Relaxed structures: SnSi3

A uniaxial stress strained SnSi3 along [010]. Positive strain is tensile. The atoms and the rest of the lattice relaxed, so that the only stress is the imposed one.

SnSi3 (Pmmn), relaxed in WC (SIESTA):
{"group": "Pmmn", "origin": 2, "cell": {"a": 4.047, "b": 8.114, "c": 5.755}, "sites": [["Si", "2a", 0.25, 0.25, 0.6624], ["Si", "4e", 0.25, 0.0068, 0.8871], ["Sn", "2b", 0.25, 0.75, 0.613]]}

SnSi3 (Pmmn), -1.5% uniaxial strain along [010], relaxed in r2SCAN (VASP):
{"group": "Pmmn", "origin": 2, "cell": {"a": 4.033, "b": 7.961, "c": 5.774}, "sites": [["Si", "2a", 0.25, 0.25, 0.6619], ["Si", "4e", 0.25, 0.0066, 0.8878], ["Sn", "2b", 0.25, 0.75, 0.6112]]}

SnSi3 (Pmmn), -1.5% uniaxial strain along [010], relaxed in PBEsol (Quantum ESPRESSO):
{"group": "Pmmn", "origin": 2, "cell": {"a": 4.025, "b": 7.946, "c": 5.758}, "sites": [["Si", "2a", 0.25, 0.25, 0.6621], ["Si", "4e", 0.25, 0.0064, 0.8881], ["Sn", "2b", 0.25, 0.75, 0.6112]]}

SnSi3 (Pmmn), -1.5% uniaxial strain along [010], relaxed in WC (SIESTA):
{"group": "Pmmn", "origin": 2, "cell": {"a": 4.05, "b": 7.992, "c": 5.79}, "sites": [["Si", "2a", 0.25, 0.25, 0.6614], ["Si", "4e", 0.25, 0.0064, 0.8881], ["Sn", "2b", 0.25, 0.75, 0.6115]]}

SnSi3 (Pmmn), -3% uniaxial strain along [010], relaxed in r2SCAN (VASP):
{"group": "Pmmn", "origin": 2, "cell": {"a": 4.036, "b": 7.839, "c": 5.806}, "sites": [["Si", "2a", 0.25, 0.25, 0.6611], ["Si", "4e", 0.25, 0.0062, 0.8888], ["Sn", "2b", 0.25, 0.75, 0.6097]]}

SnSi3 (Pmmn), -3% uniaxial strain along [010], relaxed in PBEsol (Quantum ESPRESSO):
{"group": "Pmmn", "origin": 2, "cell": {"a": 4.029, "b": 7.825, "c": 5.793}, "sites": [["Si", "2a", 0.25, 0.25, 0.6612], ["Si", "4e", 0.25, 0.006, 0.8892], ["Sn", "2b", 0.25, 0.75, 0.6095]]}

SnSi3 (Pmmn), -3% uniaxial strain along [010], relaxed in WC (SIESTA):
{"group": "Pmmn", "origin": 2, "cell": {"a": 4.053, "b": 7.87, "c": 5.825}, "sites": [["Si", "2a", 0.25, 0.25, 0.6605], ["Si", "4e", 0.25, 0.006, 0.8891], ["Sn", "2b", 0.25, 0.75, 0.6099]]}

SnSi3 (Pmmn), -4.5% uniaxial strain along [010], relaxed in r2SCAN (VASP):
{"group": "Pmmn", "origin": 2, "cell": {"a": 4.04, "b": 7.718, "c": 5.837}, "sites": [["Si", "2a", 0.25, 0.25, 0.6602], ["Si", "4e", 0.25, 0.0058, 0.8899], ["Sn", "2b", 0.25, 0.75, 0.6081]]}

SnSi3 (Pmmn), -4.5% uniaxial strain along [010], relaxed in PBEsol (Quantum ESPRESSO):
{"group": "Pmmn", "origin": 2, "cell": {"a": 4.033, "b": 7.704, "c": 5.826}, "sites": [["Si", "2a", 0.25, 0.25, 0.6604], ["Si", "4e", 0.25, 0.0055, 0.8902], ["Sn", "2b", 0.25, 0.75, 0.6078]]}

SnSi3 (Pmmn), -4.5% uniaxial strain along [010], relaxed in WC (SIESTA):
{"group": "Pmmn", "origin": 2, "cell": {"a": 4.057, "b": 7.749, "c": 5.858}, "sites": [["Si", "2a", 0.25, 0.25, 0.6597], ["Si", "4e", 0.25, 0.0056, 0.8902], ["Sn", "2b", 0.25, 0.75, 0.6082]]}

SnSi3 (Pmmn), -4.5% uniaxial strain along [010], other dimensions held, relaxed in r2SCAN (VASP):
{"group": "Pmmn", "origin": 2, "cell": {"a": 4.031, "b": 7.718, "c": 5.741}, "sites": [["Si", "2a", 0.25, 0.25, 0.6601], ["Si", "4e", 0.25, 0.0059, 0.8901], ["Sn", "2b", 0.25, 0.75, 0.6085]]}

SnSi3 (Pmmn), -4.5% uniaxial strain along [010], other dimensions held, relaxed in PBEsol (Quantum ESPRESSO):
{"group": "Pmmn", "origin": 2, "cell": {"a": 4.022, "b": 7.704, "c": 5.723}, "sites": [["Si", "2a", 0.25, 0.25, 0.6602], ["Si", "4e", 0.25, 0.0057, 0.8907], ["Sn", "2b", 0.25, 0.75, 0.6082]]}

SnSi3 (Pmmn), -4.5% uniaxial strain along [010], other dimensions held, relaxed in WC (SIESTA):
{"group": "Pmmn", "origin": 2, "cell": {"a": 4.047, "b": 7.749, "c": 5.755}, "sites": [["Si", "2a", 0.25, 0.25, 0.6596], ["Si", "4e", 0.25, 0.0057, 0.8905], ["Sn", "2b", 0.25, 0.75, 0.6085]]}
